Relaxed structures: MgZn3O4

Biaxial strain was applied to MgZn3O4 in the (0001) plane. Positive strain is tensile. The atoms and the rest of the lattice relaxed, so that the only stress is the imposed one.

MgZn3O4 (P3m1), -3.6% biaxial strain in the (0001) plane, relaxed in PBEsol (VASP):
{"group": "P3m1", "cell": {"a": 3.134, "c": 10.732}, "sites": [["Mg", "1a", 0, 0, 0.751], ["O", "1a", 0, 0, 0.437], ["O", "1a", 0, 0, 0.9338], ["O", "1c", "2/3", "1/3", 0.1861], ["O", "1c", "2/3", "1/3", 0.6881], ["Zn", "1a", 0, 0, 0.2547], ["Zn", "1c", "2/3", "1/3", 0.0039], ["Zn", "1c", "2/3", "1/3", 0.506]]}

MgZn3O4 (P3m1), -3.6% biaxial strain in the (0001) plane, other dimensions held, relaxed in PBEsol (VASP):
{"group": "P3m1", "cell": {"a": 3.134, "c": 10.366}, "sites": [["Mg", "1a", 0, 0, 0.7494], ["O", "1a", 0, 0, 0.4391], ["O", "1a", 0, 0, 0.9355], ["O", "1c", "2/3", "1/3", 0.188], ["O", "1c", "2/3", "1/3", 0.6904], ["Zn", "1a", 0, 0, 0.2525], ["Zn", "1c", "2/3", "1/3", 0.0015], ["Zn", "1c", "2/3", "1/3", 0.5042]]}
